Relaxed structures: Nb2FeRh9

In Nb2FeRh9, one Fe atom in 4 was replaced by Mn or Pt. All runs used one cell of 48 atoms, in which the atoms and the lattice relaxed.

Nb2FeRh9 (P4/mmm), spin-polarized, relaxed in PBEsol:
{"group": "P4/mmm", "cell": {"a": 3.819, "c": 11.418}, "sites": [["Fe", "1a", 0, 0, 0], ["Nb", "2g", 0, 0, 0.3293], ["Rh", "1c", 0.5, 0.5, 0], ["Rh", "2e", 0, 0.5, 0.5], ["Rh", "2h", 0.5, 0.5, 0.3317], ["Rh", "4i", 0, 0.5, 0.1623]]}

Mn substituting for Fe in Nb2FeRh9 (P4/mmm), 1 in 4, spin-polarized, relaxed in PBEsol:
{"group": "I4/mmm", "cell": {"a": 7.639, "c": 22.842}, "sites": [["Fe", "2b", 0, 0, 0.5], ["Fe", "4c", 0, 0.5, 0], ["Mn", "2a", 0, 0, 0], ["Nb", "4e", 0, 0, 0.1647], ["Nb", "4e", 0, 0, 0.3352], ["Nb", "8g", 0, 0.5, 0.1646], ["Rh", "8h", 0.2498, 0.2498, 0.5], ["Rh", "16m", 0.2499, 0.2499, 0.3341], ["Rh", "16n", 0, 0.2498, 0.4188], ["Rh", "16n", 0, 0.25, 0.25], ["Rh", "16n", 0, 0.2505, 0.0814]]}

Pt substituting for Fe in Nb2FeRh9 (P4/mmm), 1 in 4, spin-polarized, relaxed in PBEsol:
{"group": "I4/mmm", "cell": {"a": 7.646, "c": 22.896}, "sites": [["Fe", "2b", 0, 0, 0.5], ["Fe", "4c", 0, 0.5, 0], ["Nb", "4e", 0, 0, 0.1655], ["Nb", "4e", 0, 0, 0.3349], ["Nb", "8g", 0, 0.5, 0.1648], ["Pt", "2a", 0, 0, 0], ["Rh", "8h", 0.2489, 0.2489, 0.5], ["Rh", "16m", 0.2498, 0.2498, 0.3339], ["Rh", "16n", 0, 0.2496, 0.4185], ["Rh", "16n", 0, 0.2498, 0.25], ["Rh", "16n", 0, 0.2521, 0.0823]]}
